Relaxed structures: Cs

In pure Cs, every Cs atom was replaced by Na, K or Rb. Each began in the structure of Cs, and the atoms and the lattice relaxed within its symmetry.

Cs (Im-3m), unstable to distortion according to a learned potential, relaxed in PBE+D4 (VASP):
{"group": "Im-3m", "cell": {"a": 6.065}, "sites": [["Cs", "2a", 0, 0, 0]]}

Cs (Im-3m), unstable to distortion according to a learned potential, relaxed in LDA (SIESTA):
{"group": "Im-3m", "cell": {"a": 5.331}, "sites": [["Cs", "2a", 0, 0, 0]]}

Na (Im-3m), relaxed in PBE+D4 (VASP):
{"group": "Im-3m", "cell": {"a": 4.172}, "sites": [["Na", "2a", 0, 0, 0]]}

K (Im-3m), relaxed in PBE+D4 (VASP):
{"group": "Im-3m", "cell": {"a": 5.204}, "sites": [["K", "2a", 0, 0, 0]]}

K (Im-3m), relaxed in LDA (SIESTA):
{"group": "Im-3m", "cell": {"a": 4.892}, "sites": [["K", "2a", 0, 0, 0]]}

Rb (Im-3m), relaxed in PBE+D4 (VASP):
{"group": "Im-3m", "cell": {"a": 5.575}, "sites": [["Rb", "2a", 0, 0, 0]]}

Rb (Im-3m), relaxed in LDA (SIESTA):
{"group": "Im-3m", "cell": {"a": 5.132}, "sites": [["Rb", "2a", 0, 0, 0]]}
